Relaxed structures from a DFT study of As on Zr's site in HfZrO4 (Cmmm)

They can include metastable forms and reference structures, such as a clean host or a free molecule. Learned potentials proposed many of the starting structures, and made any amorphous part.

A periodic cell (AsHf12O48Zr11, charge +1), relaxed in DD-RSH-CAM:
72
Lattice="6.855 -6.8707 0 -6.855 -6.8707 0 0 0 -9.7154" pbc="T T T"
Hf -6.838 -6.872 -9.689
Hf -0.014 -6.871 -9.694
O 2.092 -6.872 -9.712
O 4.766 -6.872 -9.714
O -4.654 -6.872 -9.489
O -2.199 -6.872 -9.487
O -0.029 -12.41 -8.1
Zr 0.002 -10.306 -8.098
O 3.428 -9.044 -8.1
O -3.426 -8.772 -8.1
O 0.032 -8.2 -8.1
As -3.427 -6.876 -8.099
Zr 3.43 -6.874 -8.101
O 0.032 -5.543 -8.1
O -3.426 -4.969 -8.1
O 3.429 -4.697 -8.1
Zr 0.001 -3.436 -8.099
O -0.029 -1.334 -8.099
O -4.653 -6.872 -6.712
O -2.198 -6.872 -6.711
Hf -3.426 -10.253 -6.477
O -1.332 -10.286 -6.481
O 1.335 -10.328 -6.481
Hf -6.839 -6.872 -6.51
Hf -0.014 -6.872 -6.504
O 2.092 -6.872 -6.488
O 4.766 -6.872 -6.486
Hf -3.425 -3.494 -6.481
O -1.331 -3.458 -6.481
O 1.334 -3.416 -6.481
O 0.058 -12.427 -4.878
Zr 0.001 -10.307 -4.866
O 3.429 -9.002 -4.888
O -3.427 -8.949 -4.851
O -0.054 -8.189 -4.875
Zr -3.424 -6.873 -4.878
Zr 3.429 -6.874 -4.87
O -0.054 -5.555 -4.876
O -3.426 -4.794 -4.852
O 3.429 -4.743 -4.888
Zr 0.002 -3.436 -4.865
O 0.058 -1.316 -4.878
O -1.328 -10.338 -3.243
O 1.331 -10.279 -3.242
Hf 3.43 -10.291 -3.242
Hf -6.846 -6.872 -3.242
O -4.727 -6.871 -3.241
O -2.124 -6.872 -3.242
Hf -0.005 -6.872 -3.241
O 2.096 -6.872 -3.242
O 4.762 -6.872 -3.242
O 1.331 -3.465 -3.242
Hf 3.429 -3.452 -3.242
O -1.328 -3.407 -3.242
O 0.057 -12.428 -1.606
Zr 0.001 -10.307 -1.619
O 3.428 -9.002 -1.596
O -3.425 -8.95 -1.633
O -0.054 -8.189 -1.608
Zr -3.425 -6.873 -1.606
Zr 3.429 -6.874 -1.614
O -0.054 -5.555 -1.608
O -3.426 -4.794 -1.632
O 3.429 -4.742 -1.596
Zr 0.002 -3.436 -1.618
O 0.058 -1.316 -1.607
Hf -3.426 -10.252 -0.006
O -1.33 -10.286 -0.002
O 1.334 -10.328 -0.003
Hf -3.425 -3.495 -0.002
O -1.331 -3.458 -0.003
O 1.334 -3.416 -0.002

A periodic cell (AsHf12O48Zr11, net moment 1 μB), relaxed in DD-RSH-CAM:
72
Lattice="6.855 -6.8707 0 -6.855 -6.8707 0 0 0 -9.7154" pbc="T T T"
Hf -3.426 -10.273 -9.714
Hf -6.835 -6.872 -9.704
Hf -0.017 -6.872 -9.705
Hf -3.426 -3.472 -9.711
O -4.716 -6.875 -9.629
O -2.136 -6.875 -9.631
O -0.011 -12.412 -8.1
Zr 0.002 -10.308 -8.099
O 3.429 -9.005 -8.1
O -3.426 -8.901 -8.1
O 0.016 -8.203 -8.1
As -3.427 -6.879 -8.099
Zr 3.429 -6.872 -8.099
O 0.015 -5.542 -8.1
O -3.426 -4.836 -8.1
O 3.429 -4.736 -8.1
Zr 0.001 -3.436 -8.099
O -0.012 -1.332 -8.1
O -4.715 -6.875 -6.571
O -2.135 -6.875 -6.569
Hf -3.426 -10.273 -6.485
O -1.328 -10.299 -6.48
O 1.331 -10.315 -6.479
Hf -6.835 -6.872 -6.495
Hf -0.016 -6.872 -6.495
O 2.096 -6.872 -6.483
O 4.763 -6.871 -6.483
Hf -3.426 -3.472 -6.488
O -1.327 -3.444 -6.48
O 1.331 -3.429 -6.48
O 0.026 -12.419 -4.869
Zr 0.001 -10.307 -4.863
O -3.425 -8.971 -4.856
O 3.429 -8.989 -4.873
O -0.023 -8.195 -4.868
Zr -3.425 -6.872 -4.886
Zr 3.43 -6.873 -4.867
O -0.024 -5.548 -4.868
O -3.426 -4.774 -4.857
O 3.429 -4.754 -4.874
Zr 0.001 -3.436 -4.863
O 0.025 -1.324 -4.868
O -1.328 -10.321 -3.242
O 1.331 -10.294 -3.243
Hf 3.429 -10.301 -3.242
Hf -6.841 -6.872 -3.243
O -4.743 -6.872 -3.242
O -2.108 -6.872 -3.241
Hf -0.01 -6.872 -3.242
O 2.097 -6.871 -3.243
O 4.762 -6.871 -3.242
O 1.331 -3.451 -3.242
O -1.328 -3.423 -3.242
Hf 3.429 -3.443 -3.242
O 0.027 -12.42 -1.615
Zr 0.002 -10.307 -1.621
O -3.426 -8.971 -1.627
O 3.429 -8.989 -1.611
O -0.021 -8.195 -1.616
Zr -3.426 -6.872 -1.597
Zr 3.429 -6.873 -1.618
O -0.022 -5.548 -1.615
O -3.426 -4.773 -1.627
O 3.429 -4.754 -1.61
Zr 0.002 -3.436 -1.621
O 0.026 -1.324 -1.616
O -1.328 -10.299 -0.004
O 1.33 -10.315 -0.004
O 2.096 -6.871 -0.001
O 4.762 -6.871 -0.001
O -1.327 -3.444 -0.004
O 1.33 -3.429 -0.004

A periodic cell (AsHf12O48Zr11, charge -1), relaxed in DD-RSH-CAM:
72
Lattice="6.855 -6.8707 0 -6.855 -6.8707 0 0 0 -9.7154" pbc="T T T"
Hf 3.405 -10.308 -9.688
Hf 6.826 -6.89 -9.707
O 1.304 -3.454 -9.71
O -4.753 -7.006 -9.591
O -0.008 -12.419 -8.096
Zr -0.014 -10.305 -8.096
O -3.568 -8.958 -8.095
O 3.43 -8.91 -8.096
O -0.002 -8.204 -8.096
As -3.633 -7.127 -8.093
Zr 3.409 -6.856 -8.096
O -0.027 -5.555 -8.096
O 3.431 -4.729 -8.096
O -3.495 -4.598 -8.096
Zr -0.037 -3.462 -8.096
O -0.06 -1.346 -8.096
O -4.751 -7.006 -6.603
O -1.357 -10.288 -6.476
O 1.297 -10.277 -6.476
Hf 3.405 -10.308 -6.504
Hf -0.021 -6.883 -6.469
O 2.117 -6.851 -6.473
O 4.763 -6.853 -6.471
Hf 6.824 -6.89 -6.485
O 1.304 -3.455 -6.482
O -1.344 -3.435 -6.465
Hf 3.398 -3.457 -6.445
O -1.987 -6.946 -6.201
O 0.036 -12.421 -4.884
Zr -0.005 -10.297 -4.858
O -3.476 -8.998 -4.851
Zr -3.408 -6.865 -4.877
O -3.477 -4.759 -4.873
O 3.416 -4.758 -4.862
Zr -0.014 -3.448 -4.857
O -0.006 -1.329 -4.858
O 3.418 -8.962 -4.825
O 0.088 -8.216 -4.825
Zr 3.42 -6.892 -4.849
O 0.049 -5.533 -4.844
O -1.345 -10.305 -3.238
O 1.311 -10.343 -3.239
Hf 3.405 -10.317 -3.238
Hf -6.824 -6.863 -3.239
O -4.775 -6.883 -3.239
O -2.099 -6.876 -3.238
Hf -0.002 -6.868 -3.238
O 2.111 -6.84 -3.239
O 4.769 -6.839 -3.239
O -1.347 -3.465 -3.238
O 1.312 -3.428 -3.239
Hf 3.405 -3.426 -3.239
O 3.418 -8.962 -1.652
O 0.089 -8.216 -1.652
O 0.036 -12.421 -1.593
Zr -0.004 -10.297 -1.619
O -3.477 -8.998 -1.626
Zr -3.412 -6.865 -1.596
Zr 3.421 -6.892 -1.628
O 0.052 -5.533 -1.634
O -3.479 -4.758 -1.603
O 3.416 -4.758 -1.615
Zr -0.013 -3.448 -1.62
O -0.006 -1.329 -1.62
O -1.985 -6.945 -0.281
O -1.356 -10.287 0
O 1.297 -10.278 0
Hf -0.02 -6.883 -0.009
O 2.117 -6.851 -0.004
O 4.762 -6.852 -0.005
Hf 3.398 -3.456 -0.031
O -1.344 -3.435 -0.012
